Computed properties of Ag4Mg2Ge2Te5S3 (P1)

This crystal was derived from Ag2ZnGeS4 (I-4) by replacing Zn by Mg, then rearranging the Mg and Ag atoms into a pattern of space group Ama2, then replacing 62.5% of the S by Te in an ordered pattern.

Method
Structure relaxed by PBEsol in the program VASP. Also run on that structure: the hybrid PBE0@PBE (GPAW).

Computing times, on virtual CPUs of a shared server
Method | k-points | One run
PBEsol (VASP) | 4×4×3 | not given
r2SCAN (GPAW) | 4×4×3 | 24 min on 8 CPUs
PBE0@PBE (GPAW) | 2×2×2 | 3.7 min on 4 CPUs
One run is the wall time to compute the 16-atom cell from scratch, at fixed geometry with those k-points, plus any analysis of its bands, orbitals and charges, which differs between methods.

Spin-orbit coupling is left out of the properties listed below, though the crystal holds Te. The formation energy's elemental references include the S8 molecule.

Structure
The crystal is triclinic (P1). Its primitive cell in extended XYZ format, in Å:
16
Lattice="-3.0602 -3.0508 5.7168 -3.0978 -3.0486 -5.7354 6.2344 -6.1745 0.0204" pbc="T T T"
Te -4.411 -4.807 -1.381
Te 1.494 -4.673 -1.393
Te -1.417 -1.596 -1.317
Te -1.314 -7.815 -1.415
Te 1.517 -7.432 1.669
S -1.851 -4.39 -4.221
S -1.42 -4.728 1.348
S 1.789 -7.824 -4.519
Mg 3.037 -6.42 -2.972
Mg -3.042 -6.162 2.498
Ag 0.168 -3.363 2.685
Ag 3.083 -9.227 0.292
Ag -3.467 -8.696 -0.067
Ag 0.582 -9.164 -2.874
Ge -3.03 -3.008 -5.624
Ge -0.127 -6.105 0.098

Stability
At 0 K, the machine-learned potential PET-MAD-S 1.6+D3(BJ) finds no imaginary vibration at the zone centre. Its PBEsol energy of mixing from Ag2MgGeS4 and Ag2MgGeTe4 in the Ama2 structure is +24 meV/atom.

Properties
Property | PBEsol | PBE0@PBE
Band gap (eV) | 0.40 | 1.80
Formation energy (eV/atom) | −0.306 | n/a
Volume per atom (Å³) | 27.22 | n/a

In PBEsol the gap is direct in this ordered cell.